Computed properties of Lu2RuAgC (P4/mmm)

Lu2RuAgC was modelled from La2RuAgC (P4/mmm) by replacing La by Lu.

How was it computed?
r2SCAN: meta-GGA DFT (our DFT code), gave the structure
PBEsol: plane-wave DFT (our DFT code), relaxed for itself

Computing times, on virtual CPUs of a shared AMD EPYC server
Method | k-points | One run
r2SCAN (our DFT code) | 7×7×10 | 33 s on 1 CPU
r2SCAN (VASP) | 7×7×10 | not given
PBEsol (our DFT code) | 7×7×10 | 27 s on 1 CPU
LAK (VASP) | 7×7×10 | not given
HSE06 (our DFT code) | 6×6×8 | 38 s on 4 CPUs
HISS (our DFT code) | 6×6×8 | 38 s on 4 CPUs
PBEsol+DMFT (w2dynamics) | 10×8×8 | not given
One run is the wall time to compute the 5-atom cell from scratch, at fixed geometry with those k-points, plus any analysis of its bands, orbitals and charges, which differs between methods. DMFT's k-points and times are for primitive cells, which can have fewer atoms, and one run covers its bands and all the iterations of its loop.

The formation energy's elemental references include diamond-cubic C. The plasma energy is the unscreened one, from the bands' slopes on the Fermi surface, which was sampled on a fine grid of its own, and not on the k-mesh. It is not the plasmon's energy, which is shifted by transitions between bands. Among metals that have been measured, Drude fits to optical data mostly come within 10% of such values for simple and noble metals. They are up to about 40% lower for transition metals and their compounds, and lower still for strongly correlated ones. The mean over directions is a root mean square, and can be far from the value in any one direction: here the values in the basal plane and along c differ by a factor of up to 1.5. The product ρλ of resistivity and mean free path follows from the Fermi surface alone, which was sampled on a fine grid of its own, and not on the k-mesh. It assumes one mean free path λ for all electrons, and gives neither ρ nor λ by itself. The smaller it is, the less resistivity a thin film's or wire's surfaces add. As a guide to real films it is rough: among metals that have been measured, fits to resistivity against thickness match it for some, and are larger for most, at times tenfold. The mean over directions is a harmonic one, and can be far from the value in any one direction: here the values in the basal plane and along c differ by a factor of up to 2.3.

Where are the atoms?
{"space_group": "P4/mmm (No. 123)", "abc_angstrom": [4.82, 4.82, 3.866], "angles": [90, 90, 90], "sites": [["C", "1b", 0, 0, 0.5], ["Ru", "1a", 0, 0, 0], ["Ag", "1c", 0.5, 0.5, 0], ["Lu", "2e", 0, 0.5, 0.5]]}

What does the calculation predict?
Formation energy (eV/atom): r2SCAN gives −0.476, PBEsol gives −0.395
Volume per atom (Å³): r2SCAN gives 17.96, PBEsol gives 17.53
Drude plasma energy (mean over directions), in eV: r2SCAN gives 4.41, PBEsol gives 4.39
Resistivity times mean free path, ρλ (mean over directions), in 10⁻¹⁶ Ω m²: r2SCAN gives 15.2, PBEsol gives 15.0

It has no band gap in r2SCAN, and the states at the Fermi level are mainly Lu d and Ru d. It has none in HSE06 or HISS either. VdW-DF2 in the program VASP disagrees on the volume per atom, giving 19.45 Å³. Dynamical mean-field theory (PBEsol+DMFT in w2dynamics; U = 4.7 eV and J = 0.62 eV on Ru d; no 4f states) describes the paramagnet at 600 K. Such results depend on U and J. The paramagnet is a Fermi liquid. It has a mass enhancement of 1.1 and no large unscreened d moment.

What is known of its stability?
At 0 K, vdW-DF2 in the program VASP finds no imaginary vibration at the zone centre, though the machine-learned potential SevenNet-0 finds it unstable, with imaginary vibration at the zone centre (down to 79i cm⁻¹).